Relaxed structures: GaAsO4

Biaxial strain was applied to GaAsO4 in the (11-20) plane. Positive strain is tensile. The atoms and the rest of the lattice relaxed, so that the only stress is the imposed one.

GaAsO4 (P3121), -3% biaxial strain in the (11-20) plane, relaxed in PBE (VASP):
{"group": "C2", "cell": {"a": 8.593, "b": 5.249, "c": 11.308, "beta": 90.0}, "sites": [["As", "2b", 0, 0.5454, 0.5], ["As", "4c", 0.222, 0.2261, 0.8316], ["Ga", "2a", 0, 0.5463, 0], ["Ga", "4c", 0.2229, 0.2238, 0.3306], ["O", "4c", 0.0338, 0.3575, 0.3784], ["O", "4c", 0.0432, 0.348, 0.8681], ["O", "4c", 0.1536, 0.7392, 0.5346], ["O", "4c", 0.1653, 0.7508, 0.0435], ["O", "4c", 0.1894, 0.9171, 0.7898], ["O", "4c", 0.1903, 0.8917, 0.2811]]}

GaAsO4 (P3121), -1.5% biaxial strain in the (11-20) plane, relaxed in PBE (VASP):
{"group": "C2", "cell": {"a": 8.726, "b": 5.179, "c": 11.483, "beta": 90.0}, "sites": [["As", "2b", 0, 0.5458, 0.5], ["As", "4c", 0.2245, 0.2264, 0.8325], ["Ga", "2a", 0, 0.5457, 0], ["Ga", "4c", 0.2251, 0.2255, 0.3321], ["O", "4c", 0.0381, 0.356, 0.3807], ["O", "4c", 0.0484, 0.3472, 0.8702], ["O", "4c", 0.1499, 0.7433, 0.5369], ["O", "4c", 0.1605, 0.7552, 0.0468], ["O", "4c", 0.1944, 0.8889, 0.2825], ["O", "4c", 0.1947, 0.9118, 0.7921]]}

GaAsO4 (P3121), +1.5% biaxial strain in the (11-20) plane, relaxed in PBE (VASP):
{"group": "C2", "cell": {"a": 8.992, "b": 5.055, "c": 11.833, "beta": 90.0}, "sites": [["As", "2b", 0, 0.5457, 0.5], ["As", "4c", 0.2294, 0.2279, 0.8342], ["Ga", "2a", 0, 0.5444, 0], ["Ga", "4c", 0.2297, 0.2298, 0.3343], ["O", "4c", 0.0471, 0.3522, 0.386], ["O", "4c", 0.0586, 0.3447, 0.8754], ["O", "4c", 0.1427, 0.7494, 0.5419], ["O", "4c", 0.1516, 0.762, 0.0529], ["O", "4c", 0.2022, 0.8853, 0.2838], ["O", "4c", 0.2043, 0.9037, 0.7952]]}

GaAsO4 (P3121), +3% biaxial strain in the (11-20) plane, relaxed in PBE (VASP):
{"group": "C2", "cell": {"a": 9.124, "b": 5.0, "c": 12.007, "beta": 90.0}, "sites": [["As", "2b", 0, 0.5452, 0.5], ["As", "4c", 0.2317, 0.229, 0.835], ["Ga", "2a", 0, 0.5438, 0], ["Ga", "4c", 0.232, 0.2324, 0.3351], ["O", "4c", 0.0519, 0.3499, 0.3888], ["O", "4c", 0.0636, 0.3431, 0.8783], ["O", "4c", 0.1391, 0.7513, 0.5445], ["O", "4c", 0.1475, 0.7643, 0.0559], ["O", "4c", 0.2058, 0.8847, 0.2837], ["O", "4c", 0.2084, 0.9009, 0.796]]}

GaAsO4 (P3121), +3% biaxial strain in the (11-20) plane, other dimensions held, relaxed in PBE (VASP):
{"group": "C2", "cell": {"a": 9.124, "b": 5.115, "c": 12.007, "beta": 90.0}, "sites": [["As", "2b", 0, 0.5403, 0.5], ["As", "4c", 0.2323, 0.2307, 0.8343], ["Ga", "2a", 0, 0.5394, 0], ["Ga", "4c", 0.2325, 0.2324, 0.3344], ["O", "4c", 0.0529, 0.3494, 0.389], ["O", "4c", 0.0647, 0.3436, 0.8784], ["O", "4c", 0.1389, 0.7418, 0.5449], ["O", "4c", 0.1474, 0.7555, 0.0557], ["O", "4c", 0.2035, 0.8944, 0.2811], ["O", "4c", 0.2066, 0.9123, 0.7927]]}
